Relaxed structures: Sn3Ge4

In Sn3Ge4, one Sn atom in 12 (site 2 of 6) was replaced by Mn, As or In. All runs used one cell of 28 atoms, in which the atoms and the lattice relaxed.

Sn3Ge4 (P1), relaxed in r2SCAN:
28
Lattice="-0.0011 -8.5655 -0.0016 9.3909 -2.1402 0.0044 -3.9486 4.284 9.7" pbc="T T T"
Sn 7.847 -8.565 0.307
Sn 7.848 -4.282 0.308
Ge 3.414 -6.423 1.404
Ge 3.415 -2.141 1.404
Ge 2.083 -4.282 1.821
Ge 2.083 0.001 1.821
Sn 6.834 -8.564 2.905
Sn 6.835 -4.281 2.906
Ge 5.285 -6.422 3.042
Ge 5.285 -2.14 3.042
Ge 0.927 -4.282 4.044
Ge 0.927 0 4.045
Ge -0.382 -6.423 4.467
Ge -0.382 -2.141 4.467
Sn 4.402 -6.423 5.509
Sn 4.402 -2.14 5.509
Sn 2.712 -4.282 5.988
Sn 2.713 0.001 5.989
Ge -1.165 -2.14 6.839
Ge -1.164 2.143 6.839
Sn -2.68 -4.281 7.112
Sn -2.68 0.002 7.112
Ge 1.761 -4.281 8.455
Ge 1.762 0.002 8.456
Ge 0.436 -2.139 8.76
Ge 0.436 2.143 8.76
Sn -3.767 -4.282 9.685
Sn -3.767 0.001 9.686

Sn3Ge4 (P1), relaxed in PBEsol:
28
Lattice="-0.0018 -8.5345 -0.0024 9.3735 -2.1317 0.0019 -3.9435 4.2692 9.6856" pbc="T T T"
Sn 7.831 -8.533 0.311
Sn 7.832 -4.266 0.312
Ge 3.402 -6.4 1.394
Ge 3.403 -2.132 1.395
Ge 2.083 -4.266 1.816
Ge 2.083 0.001 1.817
Sn 6.824 -8.533 2.908
Sn 6.825 -4.266 2.909
Ge 5.269 -6.399 3.03
Ge 5.27 -2.132 3.031
Ge 0.924 -4.267 4.03
Ge 0.925 0.001 4.031
Ge -0.375 -6.4 4.458
Ge -0.374 -2.133 4.459
Sn 4.39 -6.399 5.495
Sn 4.391 -2.132 5.496
Sn 2.692 -4.265 5.986
Sn 2.693 0.002 5.987
Ge -1.155 -2.131 6.824
Ge -1.155 2.136 6.825
Sn -2.676 -4.265 7.091
Sn -2.675 0.003 7.092
Ge 1.75 -4.265 8.45
Ge 1.751 0.002 8.451
Ge 0.43 -2.131 8.75
Ge 0.431 2.136 8.751
Sn -3.755 -4.266 9.664
Sn -3.754 0.001 9.665

Sn3Ge4 (P1), relaxed in HSE06:
28
Lattice="-0.0007 -8.5639 -0.0013 9.383 -2.1402 0.0027 -3.9473 4.2831 9.7044" pbc="T T T"
Sn 7.843 -8.564 0.308
Sn 7.844 -4.282 0.309
Ge 3.414 -6.422 1.403
Ge 3.414 -2.14 1.404
Ge 2.078 -4.281 1.818
Ge 2.079 0.001 1.819
Sn 6.83 -8.563 2.901
Sn 6.83 -4.281 2.902
Ge 5.286 -6.422 3.046
Ge 5.286 -2.14 3.046
Ge 0.927 -4.282 4.049
Ge 0.927 0 4.05
Ge -0.386 -6.423 4.471
Ge -0.386 -2.141 4.472
Sn 4.397 -6.422 5.511
Sn 4.398 -2.14 5.511
Sn 2.718 -4.281 5.987
Sn 2.718 0.001 5.988
Ge -1.175 -2.14 6.844
Ge -1.175 2.142 6.844
Sn -2.688 -4.281 7.12
Sn -2.688 0.001 7.121
Ge 1.765 -4.28 8.452
Ge 1.766 0.002 8.452
Ge 0.436 -2.139 8.761
Ge 0.436 2.143 8.761
Sn -3.772 -4.282 9.69
Sn -3.772 0 9.691

Mn substituting for Sn (site 2 of 6) in Sn3Ge4 (P1), 1 in 12, spin-polarized, relaxed in r2SCAN:
28
Lattice="0.0023 -8.3438 -0.0022 9.5414 -2.0885 0.0093 -4.0083 4.1755 9.6222" pbc="T T T"
Sn 0.21 -8.149 0.05
Sn 0.179 -4.366 0.078
Mn 7.889 -8.364 0.153
Sn 8.031 -4.163 0.275
Ge 3.491 -6.245 1.41
Ge 3.488 -2.101 1.389
Ge 2.133 -4.166 1.84
Ge 2.152 -0.009 1.811
Sn 7.008 -8.342 2.686
Sn 6.974 -4.168 2.856
Ge 5.398 -6.273 3.002
Ge 5.389 -2.067 2.996
Ge 0.963 -4.18 4.047
Ge 0.956 0.008 4.001
Ge -0.426 -6.261 4.378
Ge -0.39 -2.082 4.425
Sn 4.537 -6.25 5.474
Sn 4.505 -2.092 5.459
Sn 2.718 -4.18 6.045
Sn 2.725 0.01 5.951
Ge -1.197 -2.063 6.771
Ge -1.206 2.064 6.758
Sn -2.715 -4.172 7.1
Sn -2.77 -0.001 7.11
Ge 1.805 0.003 8.42
Ge 1.762 -4.167 8.534
Ge 0.406 -2.078 8.678
Ge 0.411 2.086 8.662

Mn substituting for Sn (site 2 of 6) in Sn3Ge4 (P1), 1 in 12, spin-polarized, relaxed in PBEsol:
28
Lattice="0.0029 -8.3005 -0.0052 9.5303 -2.0784 0.0007 -4.0118 4.1575 9.5557" pbc="T T T"
Mn 7.887 -8.329 0.053
Sn 0.204 -8.059 0.058
Sn 0.157 -4.39 0.118
Sn 8.045 -4.133 0.265
Ge 3.481 -6.207 1.401
Ge 3.473 -2.096 1.363
Ge 2.157 -0.008 1.799
Ge 2.131 -4.146 1.854
Sn 7.026 -8.293 2.538
Sn 6.962 -4.143 2.831
Ge 5.388 -2.038 2.947
Ge 5.402 -6.252 2.959
Ge 0.947 0.012 3.965
Ge 0.968 -4.162 4.053
Ge -0.443 -6.229 4.307
Ge -0.389 -2.07 4.387
Sn 4.54 -6.231 5.426
Sn 4.498 -2.066 5.408
Sn 2.701 0.014 5.918
Sn 2.735 -4.162 6.055
Ge -1.204 -2.042 6.717
Ge -1.218 2.046 6.688
Sn -2.712 -4.148 7.054
Sn -2.788 -0.001 7.084
Ge 1.801 0.005 8.384
Ge 1.733 -4.141 8.542
Ge 0.384 -2.052 8.62
Ge 0.393 2.067 8.587

Mn substituting for Sn (site 2 of 6) in Sn3Ge4 (P1), 1 in 12, spin-polarized, relaxed in HSE06:
28
Lattice="0.001 -8.3117 -0.0002 9.5767 -2.079 0.0032 -4.0294 4.1564 9.6709" pbc="T T T"
Sn 0.249 -8.135 0.036
Sn 0.227 -4.336 0.046
Mn 7.878 -8.328 0.186
Sn 8.053 -4.151 0.28
Ge 3.517 -6.221 1.418
Ge 3.515 -2.092 1.403
Ge 2.146 -4.149 1.841
Ge 2.166 -0.008 1.825
Sn 7.03 -8.313 2.76
Sn 7 -4.151 2.872
Ge 5.417 -6.25 3.036
Ge 5.406 -2.059 3.031
Ge 0.957 -4.166 4.044
Ge 0.962 0.011 4.023
Ge -0.431 -6.238 4.418
Ge -0.395 -2.073 4.443
Sn 4.546 -6.21 5.505
Sn 4.505 -2.104 5.487
Sn 2.685 -4.168 6.049
Sn 2.734 0.011 5.976
Ge -1.21 -2.052 6.796
Ge -1.209 2.052 6.797
Sn -2.732 -4.159 7.127
Sn -2.792 0.002 7.119
Ge 1.81 0.001 8.45
Ge 1.741 -4.154 8.528
Ge 0.394 -2.07 8.714
Ge 0.399 2.074 8.711

As substituting for Sn (site 2 of 6) in Sn3Ge4 (P1), 1 in 12, relaxed in r2SCAN:
28
Lattice="0.0103 -8.5796 -0.0048 9.3363 -2.1561 -0.0006 -3.9345 4.3 9.6896" pbc="T T T"
Sn 0.13 -8.522 -0.002
Sn 0.124 -4.34 0.008
As 7.804 -8.591 0.303
Sn 7.771 -4.297 0.315
Ge 3.387 -6.438 1.387
Ge 3.326 -2.146 1.365
Ge 2.05 -4.325 1.837
Ge 2.044 0.028 1.829
Sn 6.82 -8.591 2.813
Sn 6.79 -4.288 2.913
Ge 5.276 -6.445 2.983
Ge 5.237 -2.147 2.97
Ge 0.921 -4.291 4.072
Ge 0.911 0.005 4.055
Ge -0.376 -6.435 4.461
Ge -0.367 -2.143 4.468
Sn 4.399 -6.467 5.459
Sn 4.418 -2.12 5.47
Sn 2.772 -4.289 5.97
Sn 2.706 -0.012 5.985
Ge -1.116 -2.155 6.842
Ge -1.185 2.172 6.862
Sn -2.677 -4.25 7.112
Sn -2.648 -0.025 7.132
Ge 1.729 0.008 8.436
Ge 1.829 -4.286 8.466
Ge 0.474 -2.145 8.771
Ge 0.45 2.154 8.761

As substituting for Sn (site 2 of 6) in Sn3Ge4 (P1), 1 in 12, relaxed in PBEsol:
28
Lattice="0.011 -8.5604 -0.0056 9.3028 -2.1521 -0.0015 -3.9213 4.2916 9.6684" pbc="T T T"
Sn 0.125 -4.33 0.001
As 7.781 -8.573 0.305
Sn 7.744 -4.288 0.322
Ge 3.37 -6.424 1.379
Ge 3.302 -2.14 1.355
Ge 2.045 -4.316 1.83
Ge 2.038 0.028 1.822
Sn 6.798 -8.574 2.808
Sn 6.762 -4.276 2.917
Ge 5.256 -6.433 2.972
Ge 5.21 -2.14 2.957
Ge 0.907 0.005 4.043
Ge 0.918 -4.281 4.06
Ge -0.37 -6.421 4.45
Ge -0.359 -2.138 4.452
Sn 4.374 -6.458 5.443
Sn 4.404 -2.111 5.458
Sn 2.76 -4.278 5.962
Sn 2.685 -0.018 5.984
Ge -1.099 -2.153 6.823
Ge -1.177 2.172 6.844
Sn -2.669 -4.237 7.085
Sn -2.628 -0.027 7.111
Ge 1.715 0.01 8.43
Ge 1.826 -4.275 8.455
Ge 0.447 2.156 8.744
Ge 0.475 -2.144 8.756
Sn -3.789 -4.21 9.658

As substituting for Sn (site 2 of 6) in Sn3Ge4 (P1), 1 in 12, relaxed in HSE06:
28
Lattice="0.0121 -8.5761 -0.0036 9.3402 -2.1573 -0.0007 -3.9373 4.2977 9.6931" pbc="T T T"
Sn 0.126 -8.518 0
Sn 0.121 -4.339 0.01
As 7.81 -8.589 0.305
Sn 7.774 -4.298 0.315
Ge 3.39 -6.436 1.388
Ge 3.332 -2.146 1.367
Ge 2.049 -4.323 1.835
Ge 2.042 0.026 1.826
Sn 6.828 -8.589 2.812
Sn 6.796 -4.288 2.911
Ge 5.283 -6.445 2.987
Ge 5.244 -2.147 2.978
Ge 0.925 -4.29 4.077
Ge 0.909 0.004 4.057
Ge -0.379 -6.432 4.466
Ge -0.372 -2.144 4.471
Sn 4.404 -6.464 5.461
Sn 4.423 -2.115 5.476
Sn 2.782 -4.286 5.969
Sn 2.709 -0.009 5.981
Ge -1.125 -2.159 6.848
Ge -1.194 2.167 6.869
Sn -2.687 -4.253 7.121
Sn -2.654 -0.029 7.142
Ge 1.736 0.007 8.432
Ge 1.839 -4.286 8.464
Ge 0.477 -2.147 8.772
Ge 0.453 2.152 8.763

In substituting for Sn (site 2 of 6) in Sn3Ge4 (P1), 1 in 12, relaxed in r2SCAN:
28
Lattice="0.0013 -8.4315 0.0035 9.4879 -2.1094 -0.01 -4.0066 4.2123 9.7284" pbc="T T T"
In 7.863 -8.432 0.301
Sn 7.946 -4.218 0.289
Ge 3.464 -6.322 1.411
Ge 3.474 -2.112 1.412
Ge 2.111 -4.21 1.819
Ge 2.115 -0.01 1.82
Sn 6.923 -8.436 2.89
Sn 6.914 -4.219 2.891
Ge 5.336 -6.334 3.061
Ge 5.337 -2.104 3.062
Ge 0.935 -4.221 4.034
Ge 0.939 0.003 4.041
Ge -0.407 -6.325 4.48
Ge -0.396 -2.109 4.476
Sn 4.461 -6.308 5.526
Sn 4.443 -2.133 5.518
Sn 2.666 -4.225 6.023
Sn 2.709 0 6.003
Ge -1.194 -2.098 6.844
Ge -1.172 2.097 6.846
Sn -2.713 -4.227 7.149
Sn -2.736 0.011 7.135
Ge 1.751 -4.218 8.493
Ge 1.771 -0.004 8.48
Ge 0.403 -2.115 8.772
Ge 0.409 2.108 8.78
Sn -3.787 -4.161 9.721
Sn -3.788 -0.06 9.714

In substituting for Sn (site 2 of 6) in Sn3Ge4 (P1), 1 in 12, relaxed in PBEsol:
28
Lattice="0.0014 -8.3936 0.0029 9.4742 -2.1 -0.0123 -4.0031 4.1941 9.7112" pbc="T T T"
In 7.844 -8.393 0.309
Sn 7.945 -4.198 0.289
Ge 3.457 -6.293 1.403
Ge 3.464 -2.104 1.403
Ge 2.11 -4.192 1.812
Ge 2.115 -0.009 1.814
Sn 6.914 -8.399 2.897
Sn 6.91 -4.198 2.888
Ge 5.326 -6.304 3.049
Ge 5.324 -2.096 3.052
Ge 0.933 -4.202 4.018
Ge 0.94 0.004 4.026
Ge -0.401 -6.297 4.47
Ge -0.389 -2.098 4.464
Sn 4.454 -6.277 5.514
Sn 4.427 -2.13 5.505
Sn 2.643 -4.211 6.02
Sn 2.693 0.001 5.999
Ge -1.186 -2.085 6.825
Ge -1.162 2.088 6.831
Sn -2.707 -4.206 7.127
Sn -2.736 0.013 7.11
Ge 1.741 -4.199 8.49
Ge 1.768 -0.004 8.476
Ge 0.395 -2.102 8.759
Ge 0.404 2.096 8.77
Sn -3.778 -4.129 9.697
Sn -3.78 -0.07 9.688

In substituting for Sn (site 2 of 6) in Sn3Ge4 (P1), 1 in 12, relaxed in HSE06:
28
Lattice="0.0013 -8.4187 0.0024 9.4972 -2.1062 -0.0115 -4.0117 4.2072 9.7352" pbc="T T T"
In 7.866 -8.419 0.305
Sn 7.953 -4.211 0.29
Ge 3.47 -6.312 1.408
Ge 3.479 -2.109 1.411
Ge 2.111 -4.204 1.817
Ge 2.116 -0.009 1.819
Sn 6.933 -8.423 2.894
Sn 6.925 -4.212 2.89
Ge 5.344 -6.324 3.063
Ge 5.345 -2.101 3.065
Ge 0.936 -4.215 4.037
Ge 0.941 0.004 4.045
Ge -0.411 -6.315 4.485
Ge -0.4 -2.105 4.48
Sn 4.47 -6.296 5.527
Sn 4.451 -2.132 5.519
Sn 2.667 -4.219 6.023
Sn 2.712 0.001 6.004
Ge -1.203 -2.093 6.849
Ge -1.181 2.095 6.853
Sn -2.748 0.011 7.142
Sn -2.723 -4.22 7.156
Ge 1.756 -4.21 8.493
Ge 1.778 -0.003 8.481
Ge 0.403 -2.11 8.774
Ge 0.409 2.106 8.783
Sn -3.79 -4.153 9.726
Sn -3.792 -0.059 9.718
